Relaxed structures: Sr6Ca2N4Se

Biaxial strain was applied to Sr6Ca2N4Se in the (0001) plane. Positive strain is tensile. Indices refer to the conventional cell of the ordered crystal (R3m). The atoms and the rest of the lattice relaxed, so that the only stress is the imposed one.

Sr6Ca2N4Se (R3m), relaxed in r2SCAN+D4:
{"group": "R3m", "cell": {"a": 7.737, "c": 19.968}, "sites": [["Ca", "3a", 0, 0, 0.4057], ["Ca", "3a", 0, 0, 0.8411], ["N", "3a", 0, 0, 0.6282], ["N", "9b", 0.0054, 0.5027, 0.1265], ["Se", "3a", 0, 0, 0.9748], ["Sr", "9b", 0.04, 0.52, 0.3816], ["Sr", "9b", 0.1848, 0.3697, 0.2086]]}

Sr6Ca2N4Se (R3m), -0.8% biaxial strain in the (0001) plane, relaxed in HSE06:
{"group": "R3m", "cell": {"a": 7.704, "c": 20.048}, "sites": [["Ca", "3a", 0, 0, 0.4059], ["Ca", "3a", 0, 0, 0.8414], ["N", "3a", 0, 0, 0.628], ["N", "9b", 0.0051, 0.5026, 0.1264], ["Se", "3a", 0, 0, 0.975], ["Sr", "9b", 0.0406, 0.5203, 0.3816], ["Sr", "9b", 0.1849, 0.3698, 0.2085]]}

Sr6Ca2N4Se (R3m), -0.8% biaxial strain in the (0001) plane, relaxed in PBEsol:
{"group": "R3m", "cell": {"a": 7.617, "c": 19.933}, "sites": [["Ca", "3a", 0, 0, 0.4056], ["Ca", "3a", 0, 0, 0.8406], ["N", "3a", 0, 0, 0.6285], ["N", "9b", 0.0064, 0.5032, 0.1268], ["Se", "3a", 0, 0, 0.9731], ["Sr", "9b", 0.0379, 0.519, 0.3817], ["Sr", "9b", 0.184, 0.3679, 0.2089]]}

Sr6Ca2N4Se (R3m), -0.8% biaxial strain in the (0001) plane, relaxed in r2SCAN:
{"group": "R3m", "cell": {"a": 7.698, "c": 20.113}, "sites": [["Ca", "3a", 0, 0, 0.4063], ["Ca", "3a", 0, 0, 0.8406], ["N", "3a", 0, 0, 0.6285], ["N", "9b", 0.0055, 0.5028, 0.1266], ["Se", "3a", 0, 0, 0.9734], ["Sr", "9b", 0.0389, 0.5195, 0.3817], ["Sr", "9b", 0.1845, 0.369, 0.2088]]}

Sr6Ca2N4Se (R3m), -0.8% biaxial strain in the (0001) plane, relaxed in r2SCAN+D4:
{"group": "R3m", "cell": {"a": 7.676, "c": 20.07}, "sites": [["Ca", "3a", 0, 0, 0.4061], ["Ca", "3a", 0, 0, 0.8404], ["N", "3a", 0, 0, 0.6286], ["N", "9b", 0.0057, 0.5028, 0.1266], ["Se", "3a", 0, 0, 0.9731], ["Sr", "9b", 0.0386, 0.5193, 0.3817], ["Sr", "9b", 0.1843, 0.3686, 0.209]]}

Sr6Ca2N4Se (R3m), +0.8% biaxial strain in the (0001) plane, relaxed in HSE06:
{"group": "R3m", "cell": {"a": 7.828, "c": 19.836}, "sites": [["Ca", "3a", 0, 0, 0.157], ["Ca", "3a", 0, 0, 0.5952], ["N", "3a", 0, 0, 0.3729], ["N", "9b", 0.169, 0.338, 0.207], ["Se", "3a", 0, 0, 0.0213], ["Sr", "9b", 0.0387, 0.5193, 0.1256], ["Sr", "9b", 0.1884, 0.3768, 0.9519]]}

Sr6Ca2N4Se (R3m), +0.8% biaxial strain in the (0001) plane, relaxed in PBEsol:
{"group": "R3m", "cell": {"a": 7.74, "c": 19.716}, "sites": [["Ca", "3a", 0, 0, 0.1579], ["Ca", "3a", 0, 0, 0.5953], ["N", "3a", 0, 0, 0.3726], ["N", "9b", 0.1696, 0.3393, 0.2067], ["Se", "3a", 0, 0, 0.0232], ["Sr", "9b", 0.0367, 0.5183, 0.1251], ["Sr", "9b", 0.1872, 0.3744, 0.9518]]}

Sr6Ca2N4Se (R3m), +0.8% biaxial strain in the (0001) plane, relaxed in r2SCAN:
{"group": "R3m", "cell": {"a": 7.822, "c": 19.901}, "sites": [["Ca", "3a", 0, 0, 0.1579], ["Ca", "3a", 0, 0, 0.5947], ["N", "3a", 0, 0, 0.3724], ["N", "9b", 0.1692, 0.3385, 0.2069], ["Se", "3a", 0, 0, 0.023], ["Sr", "9b", 0.0378, 0.5189, 0.1252], ["Sr", "9b", 0.1876, 0.3752, 0.9518]]}

Sr6Ca2N4Se (R3m), +0.8% biaxial strain in the (0001) plane, relaxed in r2SCAN+D4:
{"group": "R3m", "cell": {"a": 7.8, "c": 19.858}, "sites": [["Ca", "3a", 0, 0, 0.4051], ["Ca", "3a", 0, 0, 0.8419], ["N", "3a", 0, 0, 0.6277], ["N", "9b", 0.0052, 0.5026, 0.1264], ["Se", "3a", 0, 0, 0.9767], ["Sr", "9b", 0.0415, 0.5208, 0.3815], ["Sr", "9b", 0.1854, 0.3707, 0.2083]]}

Sr6Ca2N4Se (R3m), +1.6% biaxial strain in the (0001) plane, relaxed in HSE06:
{"group": "R3m", "cell": {"a": 7.89, "c": 19.724}, "sites": [["Ca", "3a", 0, 0, 0.4041], ["Ca", "3a", 0, 0, 0.8438], ["N", "3a", 0, 0, 0.6267], ["N", "9b", 0.0045, 0.5022, 0.1262], ["Se", "3a", 0, 0, 0.9807], ["Sr", "9b", 0.0449, 0.5225, 0.3813], ["Sr", "9b", 0.1866, 0.3732, 0.2074]]}

Sr6Ca2N4Se (R3m), +1.6% biaxial strain in the (0001) plane, relaxed in PBEsol:
{"group": "R3m", "cell": {"a": 7.802, "c": 19.603}, "sites": [["Ca", "3a", 0, 0, 0.4041], ["Ca", "3a", 0, 0, 0.843], ["N", "3a", 0, 0, 0.627], ["N", "9b", 0.0057, 0.5029, 0.1265], ["Se", "3a", 0, 0, 0.9788], ["Sr", "9b", 0.0426, 0.5213, 0.3814], ["Sr", "9b", 0.1856, 0.3712, 0.2078]]}

Sr6Ca2N4Se (R3m), +1.6% biaxial strain in the (0001) plane, relaxed in r2SCAN:
{"group": "R3m", "cell": {"a": 7.884, "c": 19.79}, "sites": [["Ca", "3a", 0, 0, 0.4047], ["Ca", "3a", 0, 0, 0.8429], ["N", "3a", 0, 0, 0.6271], ["N", "9b", 0.0049, 0.5024, 0.1263], ["Se", "3a", 0, 0, 0.979], ["Sr", "9b", 0.0433, 0.5217, 0.3814], ["Sr", "9b", 0.1861, 0.3723, 0.2077]]}

Sr6Ca2N4Se (R3m), +1.6% biaxial strain in the (0001) plane, relaxed in r2SCAN+D4:
{"group": "R3m", "cell": {"a": 7.862, "c": 19.747}, "sites": [["Ca", "3a", 0, 0, 0.1573], ["Ca", "3a", 0, 0, 0.5955], ["N", "3a", 0, 0, 0.3728], ["N", "9b", 0.1691, 0.3383, 0.207], ["Se", "3a", 0, 0, 0.0213], ["Sr", "9b", 0.0385, 0.5192, 0.1255], ["Sr", "9b", 0.1882, 0.3764, 0.9519]]}

Sr6Ca2N4Se (R3m), +1.6% biaxial strain in the (0001) plane, other dimensions held, relaxed in HSE06:
{"group": "R3m", "cell": {"a": 7.89, "c": 19.943}, "sites": [["Ca", "3a", 0, 0, 0.4051], ["Ca", "3a", 0, 0, 0.8435], ["N", "3a", 0, 0, 0.6268], ["N", "9b", 0.0045, 0.5022, 0.1263], ["Se", "3a", 0, 0, 0.9796], ["Sr", "9b", 0.0444, 0.5222, 0.3813], ["Sr", "9b", 0.1867, 0.3734, 0.2074]]}

Sr6Ca2N4Se (R3m), +1.6% biaxial strain in the (0001) plane, other dimensions held, relaxed in PBEsol:
{"group": "R3m", "cell": {"a": 7.802, "c": 19.825}, "sites": [["Ca", "3a", 0, 0, 0.4051], ["Ca", "3a", 0, 0, 0.8427], ["N", "3a", 0, 0, 0.6271], ["N", "9b", 0.0056, 0.5028, 0.1265], ["Se", "3a", 0, 0, 0.9778], ["Sr", "9b", 0.0421, 0.5211, 0.3814], ["Sr", "9b", 0.1857, 0.3714, 0.2078]]}

Sr6Ca2N4Se (R3m), +1.6% biaxial strain in the (0001) plane, other dimensions held, relaxed in r2SCAN:
{"group": "R3m", "cell": {"a": 7.884, "c": 20.011}, "sites": [["Ca", "3a", 0, 0, 0.4057], ["Ca", "3a", 0, 0, 0.8426], ["N", "3a", 0, 0, 0.6273], ["N", "9b", 0.0048, 0.5024, 0.1264], ["Se", "3a", 0, 0, 0.9779], ["Sr", "9b", 0.0429, 0.5214, 0.3814], ["Sr", "9b", 0.1862, 0.3725, 0.2077]]}

Sr6Ca2N4Se (R3m), +1.6% biaxial strain in the (0001) plane, other dimensions held, relaxed in r2SCAN+D4:
{"group": "R3m", "cell": {"a": 7.862, "c": 19.965}, "sites": [["Ca", "3a", 0, 0, 0.1576], ["Ca", "3a", 0, 0, 0.5945], ["N", "3a", 0, 0, 0.3726], ["N", "9b", 0.1691, 0.3382, 0.207], ["Se", "3a", 0, 0, 0.0224], ["Sr", "9b", 0.0387, 0.5193, 0.1255], ["Sr", "9b", 0.188, 0.3759, 0.9519]]}
